Relaxed structures: BiInO3

In BiInO3, a fraction x of the Bi atoms was replaced by La. Every composition used one cell of 20 atoms with 4 of these sites, and the atoms and the lattice relaxed.

BiInO3 (Pnma), relaxed in HSE06 (VASP):
{"group": "Pnma", "cell": {"a": 6.039, "b": 8.115, "c": 5.59}, "sites": [["Bi", "4c", 0.0405, 0.25, 0.4878], ["In", "4a", 0, 0, 0], ["O", "4c", 0.0457, 0.75, 0.1347], ["O", "8d", 0.1835, 0.5585, 0.6689]]}

BiInO3 (Pnma), relaxed in PBEsol (VASP):
{"group": "Pnma", "cell": {"a": 6.03, "b": 8.087, "c": 5.603}, "sites": [["Bi", "4c", 0.0478, 0.25, 0.4879], ["In", "4a", 0, 0, 0], ["O", "4c", 0.0489, 0.75, 0.1329], ["O", "8d", 0.1836, 0.5571, 0.6713]]}

LaBi3In4O12 (Pm), relaxed in HSE06 (VASP):
{"group": "Pm", "cell": {"a": 5.615, "b": 8.164, "c": 6.018, "beta": 90.78}, "sites": [["Bi", "1a", 0.9883, 0, 0.5424], ["Bi", "1b", 0.0133, 0.5, 0.4611], ["Bi", "1b", 0.4946, 0.5, 0.9615], ["In", "2c", 0.0023, 0.2503, 0.9989], ["In", "2c", 0.5015, 0.2522, 0.505], ["La", "1a", 0.5202, 0, 0.0569], ["O", "1a", 0.1146, 0, 0.9601], ["O", "1a", 0.367, 0, 0.4506], ["O", "1b", 0.6375, 0.5, 0.5422], ["O", "1b", 0.8701, 0.5, 0.0496], ["O", "2c", 0.1694, 0.3075, 0.6794], ["O", "2c", 0.3325, 0.3074, 0.1829], ["O", "2c", 0.6765, 0.1999, 0.8141], ["O", "2c", 0.815, 0.182, 0.3074]]}

LaBi3In4O12 (Pm), relaxed in PBEsol (VASP):
{"group": "Pm", "cell": {"a": 5.62, "b": 8.135, "c": 6.011, "beta": 90.59}, "sites": [["Bi", "1a", 0.9893, 0, 0.5501], ["Bi", "1b", 0.0137, 0.5, 0.4544], ["Bi", "1b", 0.4938, 0.5, 0.9549], ["In", "2c", 0.0024, 0.2504, 0.9996], ["In", "2c", 0.5019, 0.2517, 0.5042], ["La", "1a", 0.521, 0, 0.0596], ["O", "1a", 0.1168, 0, 0.9551], ["O", "1a", 0.3687, 0, 0.4498], ["O", "1b", 0.6352, 0.5, 0.5461], ["O", "1b", 0.8711, 0.5, 0.0521], ["O", "2c", 0.1704, 0.3053, 0.6794], ["O", "2c", 0.3299, 0.307, 0.1837], ["O", "2c", 0.6763, 0.1993, 0.8152], ["O", "2c", 0.8142, 0.1834, 0.3069]]}

LaBiIn2O6 (Pmn21), relaxed in HSE06 (VASP):
{"group": "Pmn2_1", "cell": {"a": 8.191, "b": 6.003, "c": 5.635}, "sites": [["Bi", "2a", 0, 0.7092, 0.5019], ["In", "4b", 0.2482, 0.2571, 0.4952], ["La", "2a", 0, 0.193, 0.9784], ["O", "2a", 0, 0.2875, 0.3828], ["O", "2a", 0, 0.8032, 0.1272], ["O", "4b", 0.1841, 0.942, 0.6836], ["O", "4b", 0.2044, 0.428, 0.8261]]}

La3BiIn4O12 (Pm), relaxed in HSE06 (VASP):
{"group": "Pm", "cell": {"a": 5.682, "b": 8.228, "c": 5.971, "beta": 90.74}, "sites": [["Bi", "1b", 0.4918, 0.5, 0.033], ["In", "2c", 0.0019, 0.2495, 0.0017], ["In", "2c", 0.5017, 0.2514, 0.4926], ["La", "1a", 0.5217, 0, 0.94], ["La", "1a", 0.9846, 0, 0.4421], ["La", "1b", 0.0132, 0.5, 0.5502], ["O", "1a", 0.119, 0, 0.0408], ["O", "1a", 0.3888, 0, 0.5484], ["O", "1b", 0.6135, 0.5, 0.4602], ["O", "1b", 0.8689, 0.5, 0.9481], ["O", "2c", 0.1767, 0.2991, 0.3175], ["O", "2c", 0.3152, 0.3165, 0.8106], ["O", "2c", 0.6966, 0.1866, 0.1973], ["O", "2c", 0.8072, 0.1902, 0.6989]]}

La3BiIn4O12 (Pm), relaxed in PBEsol (VASP):
{"group": "Pm", "cell": {"a": 5.672, "b": 8.2, "c": 5.97, "beta": 90.61}, "sites": [["Bi", "1b", 0.4909, 0.5, 0.0418], ["In", "2c", 0.0019, 0.2498, 0.0013], ["In", "2c", 0.5015, 0.2511, 0.4941], ["La", "1a", 0.5214, 0, 0.9385], ["La", "1a", 0.9836, 0, 0.4405], ["La", "1b", 0.0154, 0.5, 0.5535], ["O", "1a", 0.1205, 0, 0.0433], ["O", "1a", 0.3859, 0, 0.549], ["O", "1b", 0.6163, 0.5, 0.4538], ["O", "1b", 0.8693, 0.5, 0.9474], ["O", "2c", 0.1768, 0.3011, 0.3171], ["O", "2c", 0.3149, 0.3153, 0.8096], ["O", "2c", 0.6948, 0.1862, 0.1964], ["O", "2c", 0.8085, 0.1892, 0.6976]]}

LaInO3 (Pnma), relaxed in HSE06 (VASP):
{"group": "Pnma", "cell": {"a": 5.944, "b": 8.25, "c": 5.716}, "sites": [["In", "4a", 0, 0, 0], ["La", "4c", 0.0547, 0.25, 0.4834], ["O", "4c", 0.047, 0.75, 0.1157], ["O", "8d", 0.1983, 0.5615, 0.6962]]}
